Relaxed structures: MnS2

In MnS2, every Mn atom was replaced by Ti, V or Cr. Each began in the structure of MnS2, and the atoms and the lattice relaxed within its symmetry.

MnS2 (Pa-3), spin-polarized, relaxed in r2SCAN+rVV10:
{"group": "Pa-3", "cell": {"a": 5.509}, "sites": [["Mn", "4a", 0, 0, 0], ["S", "8c", 0.1162, 0.6162, 0.8838]]}

MnS2 (Pa-3), spin-polarized, relaxed in HSE06:
{"group": "Pa-3", "cell": {"a": 5.545}, "sites": [["Mn", "4a", 0, 0, 0], ["S", "8c", 0.1102, 0.6102, 0.8898]]}

TiS2 (Pa-3), unstable to distortion according to a learned potential, relaxed in r2SCAN:
{"group": "Pa-3", "cell": {"a": 6.0}, "sites": [["S", "8c", 0.1458, 0.6458, 0.8542], ["Ti", "4a", 0, 0, 0]]}

TiS2 (Pa-3), unstable to distortion according to a learned potential, relaxed in r2SCAN+rVV10:
{"group": "Pa-3", "cell": {"a": 5.982}, "sites": [["S", "8c", 0.1453, 0.6453, 0.8547], ["Ti", "4a", 0, 0, 0]]}

TiS2 (Pa-3), unstable to distortion according to a learned potential, relaxed in HSE06:
{"group": "Pa-3", "cell": {"a": 5.97}, "sites": [["S", "8c", 0.148, 0.648, 0.852], ["Ti", "4a", 0, 0, 0]]}

VS2 (Pa-3), spin-polarized, unstable to distortion according to a learned potential, relaxed in r2SCAN:
{"group": "Pa-3", "cell": {"a": 5.901}, "sites": [["S", "8c", 0.1046, 0.6046, 0.8954], ["V", "4a", 0, 0, 0]]}

VS2 (Pa-3), spin-polarized, unstable to distortion according to a learned potential, relaxed in r2SCAN+rVV10:
{"group": "Pa-3", "cell": {"a": 5.877}, "sites": [["S", "8c", 0.1051, 0.6051, 0.8949], ["V", "4a", 0, 0, 0]]}

VS2 (Pa-3), spin-polarized, unstable to distortion according to a learned potential, relaxed in HSE06:
{"group": "Pa-3", "cell": {"a": 5.916}, "sites": [["S", "8c", 0.1025, 0.6025, 0.8975], ["V", "4a", 0, 0, 0]]}

CrS2 (Pa-3), spin-polarized, relaxed in r2SCAN+rVV10:
{"group": "Pa-3", "cell": {"a": 5.748}, "sites": [["Cr", "4a", 0, 0, 0], ["S", "8c", 0.1282, 0.6282, 0.8718]]}

CrS2 (Pa-3), spin-polarized, relaxed in HSE06:
{"group": "Pa-3", "cell": {"a": 5.774}, "sites": [["Cr", "4a", 0, 0, 0], ["S", "8c", 0.1275, 0.6275, 0.8725]]}

VS2 (Pa-3), held on the lattice of MnS2, spin-polarized, relaxed in r2SCAN:
{"group": "Pa-3", "cell": {"a": 5.527}, "sites": [["S", "8c", 0.1086, 0.6086, 0.8914], ["V", "4a", 0, 0, 0]]}

VS2 (Pa-3), held on the lattice of MnS2, spin-polarized, relaxed in PBEsol:
{"group": "Pa-3", "cell": {"a": 5.436}, "sites": [["S", "8c", 0.1275, 0.6275, 0.8725], ["V", "4a", 0, 0, 0]]}

VS2 (Pa-3), held on the lattice of MnS2, spin-polarized, relaxed in r2SCAN+rVV10:
{"group": "Pa-3", "cell": {"a": 5.509}, "sites": [["S", "8c", 0.1089, 0.6089, 0.8911], ["V", "4a", 0, 0, 0]]}

VS2 (Pa-3), held on the lattice of MnS2, spin-polarized, relaxed in HSE06:
{"group": "Pa-3", "cell": {"a": 5.545}, "sites": [["S", "8c", 0.1069, 0.6069, 0.8931], ["V", "4a", 0, 0, 0]]}
